Relaxed structures: Ga7NP3As3

Hydrostatic pressure was applied to Ga7NP3As3. The atoms and the lattice relaxed at each pressure.

Ga7NP3As3 (R3m), unstable to distortion according to a learned potential, relaxed in r2SCAN (VASP):
{"group": "R3m", "cell": {"a": 3.842, "c": 65.779}, "sites": [["As", "3a", 0, 0, 0.104], ["As", "3a", 0, 0, 0.2505], ["As", "3a", 0, 0, 0.6822], ["Ga", "3a", 0, 0, 0.002], ["Ga", "3a", 0, 0, 0.1411], ["Ga", "3a", 0, 0, 0.2876], ["Ga", "3a", 0, 0, 0.4232], ["Ga", "3a", 0, 0, 0.5702], ["Ga", "3a", 0, 0, 0.7193], ["Ga", "3a", 0, 0, 0.8557], ["N", "3a", 0, 0, 0.3935], ["P", "3a", 0, 0, 0.5345], ["P", "3a", 0, 0, 0.8198], ["P", "3a", 0, 0, 0.9663]]}

Ga7NP3As3 (R3m), unstable to distortion according to a learned potential, relaxed in PBEsol (VASP):
{"group": "R3m", "cell": {"a": 3.834, "c": 65.683}, "sites": [["As", "3a", 0, 0, 0.3178], ["As", "3a", 0, 0, 0.7495], ["As", "3a", 0, 0, 0.8959], ["Ga", "3a", 0, 0, 0.1443], ["Ga", "3a", 0, 0, 0.2805], ["Ga", "3a", 0, 0, 0.4299], ["Ga", "3a", 0, 0, 0.5768], ["Ga", "3a", 0, 0, 0.7124], ["Ga", "3a", 0, 0, 0.8588], ["Ga", "3a", 0, 0, 0.998], ["N", "3a", 0, 0, 0.6064], ["P", "3a", 0, 0, 0.0337], ["P", "3a", 0, 0, 0.1802], ["P", "3a", 0, 0, 0.4656]]}

Ga7NP3As3 (R3m), at 1.5 GPa, relaxed in r2SCAN (VASP):
{"group": "R3m", "cell": {"a": 3.819, "c": 65.438}, "sites": [["As", "3a", 0, 0, 0.3178], ["As", "3a", 0, 0, 0.7495], ["As", "3a", 0, 0, 0.896], ["Ga", "3a", 0, 0, 0.1443], ["Ga", "3a", 0, 0, 0.2807], ["Ga", "3a", 0, 0, 0.4298], ["Ga", "3a", 0, 0, 0.5768], ["Ga", "3a", 0, 0, 0.7123], ["Ga", "3a", 0, 0, 0.8589], ["Ga", "3a", 0, 0, 0.998], ["N", "3a", 0, 0, 0.6066], ["P", "3a", 0, 0, 0.0337], ["P", "3a", 0, 0, 0.1802], ["P", "3a", 0, 0, 0.4655]]}

Ga7NP3As3 (R3m), at 1.5 GPa, relaxed in PBEsol (VASP):
{"group": "R3m", "cell": {"a": 3.811, "c": 65.332}, "sites": [["As", "3a", 0, 0, 0.3177], ["As", "3a", 0, 0, 0.7495], ["As", "3a", 0, 0, 0.8959], ["Ga", "3a", 0, 0, 0.1444], ["Ga", "3a", 0, 0, 0.2805], ["Ga", "3a", 0, 0, 0.4299], ["Ga", "3a", 0, 0, 0.5769], ["Ga", "3a", 0, 0, 0.7123], ["Ga", "3a", 0, 0, 0.8589], ["Ga", "3a", 0, 0, 0.998], ["N", "3a", 0, 0, 0.6066], ["P", "3a", 0, 0, 0.0337], ["P", "3a", 0, 0, 0.1802], ["P", "3a", 0, 0, 0.4656]]}

Ga7NP3As3 (R3m), at 3 GPa, relaxed in r2SCAN (VASP):
{"group": "R3m", "cell": {"a": 3.799, "c": 65.118}, "sites": [["As", "3a", 0, 0, 0.1041], ["As", "3a", 0, 0, 0.2505], ["As", "3a", 0, 0, 0.6823], ["Ga", "3a", 0, 0, 0.002], ["Ga", "3a", 0, 0, 0.1411], ["Ga", "3a", 0, 0, 0.2876], ["Ga", "3a", 0, 0, 0.4232], ["Ga", "3a", 0, 0, 0.5701], ["Ga", "3a", 0, 0, 0.7194], ["Ga", "3a", 0, 0, 0.8557], ["N", "3a", 0, 0, 0.3934], ["P", "3a", 0, 0, 0.5344], ["P", "3a", 0, 0, 0.8198], ["P", "3a", 0, 0, 0.9663]]}

Ga7NP3As3 (R3m), at 3 GPa, relaxed in PBEsol (VASP):
{"group": "R3m", "cell": {"a": 3.789, "c": 65.002}, "sites": [["As", "3a", 0, 0, 0.1041], ["As", "3a", 0, 0, 0.2506], ["As", "3a", 0, 0, 0.6824], ["Ga", "3a", 0, 0, 0.002], ["Ga", "3a", 0, 0, 0.1411], ["Ga", "3a", 0, 0, 0.2877], ["Ga", "3a", 0, 0, 0.4231], ["Ga", "3a", 0, 0, 0.57], ["Ga", "3a", 0, 0, 0.7195], ["Ga", "3a", 0, 0, 0.8556], ["N", "3a", 0, 0, 0.3933], ["P", "3a", 0, 0, 0.5344], ["P", "3a", 0, 0, 0.8198], ["P", "3a", 0, 0, 0.9663]]}

Ga7NP3As3 (R3m), at 4.5 GPa, relaxed in r2SCAN (VASP):
{"group": "R3m", "cell": {"a": 3.779, "c": 64.821}, "sites": [["As", "3a", 0, 0, 0.3177], ["As", "3a", 0, 0, 0.7495], ["As", "3a", 0, 0, 0.8959], ["Ga", "3a", 0, 0, 0.1443], ["Ga", "3a", 0, 0, 0.2806], ["Ga", "3a", 0, 0, 0.4299], ["Ga", "3a", 0, 0, 0.5768], ["Ga", "3a", 0, 0, 0.7124], ["Ga", "3a", 0, 0, 0.8589], ["Ga", "3a", 0, 0, 0.998], ["N", "3a", 0, 0, 0.6066], ["P", "3a", 0, 0, 0.0337], ["P", "3a", 0, 0, 0.1802], ["P", "3a", 0, 0, 0.4656]]}

Ga7NP3As3 (R3m), at 4.5 GPa, relaxed in PBEsol (VASP):
{"group": "R3m", "cell": {"a": 3.769, "c": 64.699}, "sites": [["As", "3a", 0, 0, 0.3176], ["As", "3a", 0, 0, 0.7494], ["As", "3a", 0, 0, 0.8959], ["Ga", "3a", 0, 0, 0.1444], ["Ga", "3a", 0, 0, 0.2805], ["Ga", "3a", 0, 0, 0.43], ["Ga", "3a", 0, 0, 0.5769], ["Ga", "3a", 0, 0, 0.7123], ["Ga", "3a", 0, 0, 0.8589], ["Ga", "3a", 0, 0, 0.998], ["N", "3a", 0, 0, 0.6068], ["P", "3a", 0, 0, 0.0337], ["P", "3a", 0, 0, 0.1802], ["P", "3a", 0, 0, 0.4656]]}
